Relaxed structures: ScZn

In ScZn, a fraction x of the Zn atoms was replaced by Cd. Every composition used one cell of 4 atoms with 2 of these sites, and the atoms and the lattice relaxed.

Sc2ZnCd (Fm-3m), relaxed in LDA (Quantum ESPRESSO):
{"group": "Fm-3m", "cell": {"a": 6.7}, "sites": [["Cd", "4b", 0, 0, 0.5], ["Sc", "8c", 0.25, 0.25, 0.25], ["Zn", "4a", 0, 0, 0]]}
